Relaxed structures: Au3Zn

Films of Au3Zn with (111) faces were cut to different thicknesses. Each has the bulk's composition, and bare surfaces. The in-plane lattice was held at the bulk's, and all atoms relaxed.

The (111) surface of Au3Zn (Pm-3m), 4.6 Å film, relaxed in PBEsol (VASP):
8
Lattice="5.6872 0 0 -2.8436 4.9253 0 0 0 15.3216" pbc="T T F"
Au 0 1.65 6.434
Au -1.414 4.1 6.434
Au 1.414 4.1 6.434
Zn 2.844 1.642 6.622
Zn 0 3.284 8.7
Au 1.429 0.825 8.888
Au 4.258 0.825 8.888
Au 2.844 3.275 8.888

The (111) surface of Au3Zn (Pm-3m), 7.0 Å film, relaxed in PBEsol (VASP):
12
Lattice="5.6872 0 0 -2.8436 4.9253 0 0 0 17.6433" pbc="T T F"
Zn 2.844 1.642 6.52
Au 0 1.665 6.469
Au -1.401 4.093 6.469
Au 1.401 4.093 6.469
Au 1.422 0.821 8.822
Au 4.265 0.821 8.822
Zn 0 3.284 8.822
Au 2.844 3.284 8.822
Zn 0 0 11.124
Au -1.401 2.474 11.175
Au 1.401 2.474 11.175
Au 0 4.902 11.175

The (111) surface of Au3Zn (Pm-3m), 9.3 Å film, relaxed in PBEsol (VASP):
16
Lattice="5.6872 0 0 -2.8436 4.9253 0 0 0 19.9649" pbc="T T F"
Zn 2.844 1.642 6.484
Au 0 1.659 6.462
Au -1.407 4.096 6.462
Au 1.407 4.096 6.462
Au 1.414 0.816 8.835
Au 4.273 0.816 8.835
Zn 0 3.284 8.775
Au 2.844 3.293 8.835
Au -1.414 2.467 11.13
Au 1.414 2.467 11.13
Au 0 4.916 11.13
Zn 0 0 11.19
Au 0 1.624 13.503
Zn 2.844 1.642 13.481
Au -1.437 4.113 13.503
Au 1.437 4.113 13.503

The (111) surface of Au3Zn (Pm-3m), 11.6 Å film, relaxed in PBEsol (VASP):
20
Lattice="5.6872 0 0 -2.8436 4.9253 0 0 0 22.2866" pbc="T T F"
Zn 2.844 1.642 6.503
Au 0 1.665 6.497
Au -1.402 4.093 6.497
Au 1.402 4.093 6.497
Au 1.419 0.819 8.839
Au 4.268 0.819 8.839
Zn 0 3.284 8.79
Au 2.844 3.286 8.839
Zn 0 0 11.143
Au 2.844 0 11.143
Au -1.422 2.463 11.143
Au 1.422 2.463 11.143
Au 0 1.639 13.447
Au -1.424 4.106 13.447
Au 1.424 4.106 13.447
Zn 2.844 1.642 13.496
Au 1.442 0.833 15.79
Au 4.245 0.833 15.79
Zn 0 3.284 15.784
Au 2.844 3.26 15.79
